La2MnGa3 (P63/mmc)

The starting structure is that of Eu2IrGa3 (P63/mmc), with Ir replaced by Mn, and Eu replaced by La.

Method
VASP relaxed the atoms and the lattice in PBE, with PBE PAW potentials (Mn_pv, Ga_d, La), a 520 eV cutoff, Gaussian smearing of 0.1 eV and 5×5×3 k-points along the computed cell's own vectors. The spins are collinear and spin–orbit coupling is left out, so no moment has an orbital part. An atom's moment is the part within a sphere round it, so the atoms' moments needn't add up to the cell's. In a test, such moments on V to Ni lay typically 0.2 to 0.4 μB from measured ordered moments. In a test, a search of spin orders like the one below ended with antiparallel spins for three in four known antiferromagnets, and with parallel ones for seven in eight ferromagnets.

Computing times, on virtual CPUs of a shared Intel Xeon server
Method | k-points | Work | Runs | Total CPU time
PBE (VASP) | 5×5×3 | 1 cell of 12 atoms, relaxed | 7 | 7.4 h
A total includes any relaxation, mostly from another method's geometry, and further runs for band edges, spin states, other properties or references, whose cells and meshes can differ.

The PBE formation energy is against the pure elements, each relaxed by the same method, and has no fitted corrections. In a test on known compounds, such values lay typically 0.05 eV per atom from measured enthalpies, and over 0.18 in one case of ten. It doesn't show whether the crystal is stable against other compounds.

Structure
The crystal is hexagonal (P63/mmc). Its 12-atom cell in fractional coordinates:
a, b, c = 5.861, 5.861, 8.694 Å; α, β, γ = 90°, 90°, 120°
Mn 0 0 0
Mn 0 0 0.5
Ga 0.8393 0.6785 0.25
Ga 0.8393 0.1607 0.25
Ga 0.1607 0.8393 0.75
Ga 0.3215 0.1607 0.25
Ga 0.6785 0.8393 0.75
Ga 0.1607 0.3215 0.75
La 0.3333 0.6667 0.4401
La 0.6667 0.3333 0.9401
La 0.3333 0.6667 0.0599
La 0.6667 0.3333 0.5599

Spin moments in μB, in the same order of atoms:
PBE: 3.30 3.30 −0.05 −0.05 −0.05 −0.05 −0.05 −0.05 −0.08 −0.08 −0.08 −0.08

Results
Net spin moment of the 12-atom cell: PBE gives 5.89 μB
Formation energy: PBE gives −0.454 eV/atom
Volume: PBE gives 21.56 Å³ per atom

In PBE the state given has parallel spins, and no gap or one of under 0.1 eV. Its spins started with sizes of 4 μB on Mn. The crystal was first relaxed from a start with parallel spins, and two other patterns of signs were then tried at that geometry. The first state is the one given. The nearest other had antiparallel spins that cancel, and lay 17 meV per atom of Mn above it. An order that wasn't tried may lie lower. The relaxation kept the symmetry of the atoms and their starting spins. Any distortions of under 0.02 Å were then averaged out.